Tetragonal Y4Ag3Cd from first principles

This crystal was built from Y4Ag3Zn (P4/mmm) by replacing Zn by Cd.

Structure relaxed by r2SCAN in the program VASP. Also run on that structure: mTASK (VASP). Relaxed separately: PBEsol (VASP) and the machine-learned potential PET-MAD-S 1.6.

Computing times, on virtual CPUs of a shared Intel Xeon server
Method | k-points | One run
r2SCAN (VASP) | 11×11×3 | 3.2 min on 6 CPUs
PBEsol (VASP) | 11×11×3 | 4.4 min on 1 CPU
mTASK (VASP) | 11×11×3 | 40 min on 4 CPUs
PET-MAD-S 1.6 | n/a | under 1 s on 1 CPU
One run is the wall time to compute the 8-atom cell from scratch, at fixed geometry with those k-points, plus any analysis of its bands, orbitals and charges, which differs between methods.

mTASK is a more strongly nonlocal form of the meta-GGA TASK, made for the gaps of low-dimensional materials. The density of states is a broadened average over interpolated bands, and can be 20% or more from the value at the Fermi level itself.

The crystal is tetragonal (P4/mmm). Its primitive cell in JSON:
{"lattice_angstrom": [[-3.6407, 0.0, 0.0], [0.0, -3.6407, 0.0], [0.0, 0.0, 14.7068]], "species": ["Cd", "Y", "Y", "Y", "Y", "Ag", "Ag", "Ag"], "fractional": [[0.5, 0.5, 0.5], [0.0, 0.0, 0.123], [0.0, 0.0, 0.877], [0.0, 0.0, 0.3677], [0.0, 0.0, 0.6323], [0.5, 0.5, 0.0], [0.5, 0.5, 0.2472], [0.5, 0.5, 0.7528]]}

Property | Method and value
Formation energy (eV/atom) | r2SCAN gives −0.366, PBEsol gives −0.350, PET-MAD-S 1.6 gives −0.351
Volume per atom (Å³) | r2SCAN gives 24.37, PBEsol gives 23.47, PET-MAD-S 1.6 gives 24.44
Bulk modulus (GPa) | PET-MAD-S 1.6 gives 65
Density of states at E_F (states/eV per atom) | r2SCAN gives 0.63, PBEsol gives 0.78, mTASK gives 0.51

It has no band gap in r2SCAN, and the states at the Fermi level are mainly Y d and Y p.

At 0 K, PET-MAD-S 1.6 finds no imaginary vibration in a supercell of 32 atoms.